Tetragonal SrAgPt2Sn from first principles

SrAgPt2Sn was modelled from SrMgPt2Sn (I-4m2) by replacing Mg by Ag.

Method
r2SCAN: meta-GGA DFT (our DFT code), gave the structure
PBEsol: plane-wave DFT (our DFT code), relaxed for itself

Computing times, on virtual CPUs of a shared AMD EPYC server
Method | k-points | One run
r2SCAN (our DFT code) | 8×8×8 | 68 s on 1 CPU
PBEsol (our DFT code) | 8×8×8 | 42 s on 1 CPU
SCAN (VASP) | 8×8×8 | not given
HSE06 (our DFT code) | 7×7×7 | 87 s on 4 CPUs
One run is the wall time to compute the 5-atom cell from scratch, at fixed geometry with those k-points, plus any analysis of its bands, orbitals and charges, which differs between methods.

The plasma energy is the unscreened one, from the bands' slopes on the Fermi surface, which was sampled on a fine grid of its own, and not on the k-mesh. It is not the plasmon's energy, which is shifted by transitions between bands. Among metals that have been measured, Drude fits to optical data mostly come within 10% of such values for simple and noble metals. They are up to about 40% lower for transition metals and their compounds, and lower still for strongly correlated ones. The mean over directions is a root mean square. Spin-orbit coupling can matter with Pt: in tests on metals with 5d elements, it lowered the plasma energy by 5% typically and 17% at most. The resistivity is only the part that phonons cause in a perfect, ordered crystal, by the Boltzmann equation with harmonic phonons and no thermal expansion. In tests, half of 74 compounds measured 1.1 to 2 times r2SCAN's value, or 1.2 to 2.1 times PBEsol's, in part from their defects. A quarter measured more, carbides often several times as much, and a few about a third less than was computed. Spin-orbit coupling is left out, and can matter with Pt: in tests with Ta, W, Re, Ir and Pt, leaving it out put the resistivity 4 to 36% low. The mean over directions is the inverse of the mean conductivity, and is near a polycrystal's value.

Properties
Method | Formation energy (eV/atom) | Volume per atom (Å³) | Resistivity from phonons at 300 K (mean over directions), in μΩ cm | Drude plasma energy (mean over directions), in eV
r2SCAN | −0.614 | 22.18 | 18.2 | 5.12
PBEsol | −0.540 | 21.63 | 17.4 | 5.05

It has no band gap in r2SCAN. It has none in HSE06 either. GAM in the program VASP disagrees on the formation energy, giving −0.347 eV/atom.

Stability
At 0 K, r2SCAN finds no imaginary vibration in a supercell of 135 atoms.

Structure
The crystal is tetragonal (I-4m2). Its primitive cell in fractional coordinates:
a, b, c = 4.304, 4.304, 6.716 Å; α, β, γ = 108.69°, 71.31°, 90°
Ag 0.25 0.25 0.5
Sr 0 0 0
Sn 0.75 0.75 0.5
Pt 0.392 0.608 0.2159
Pt 0.608 0.392 0.7841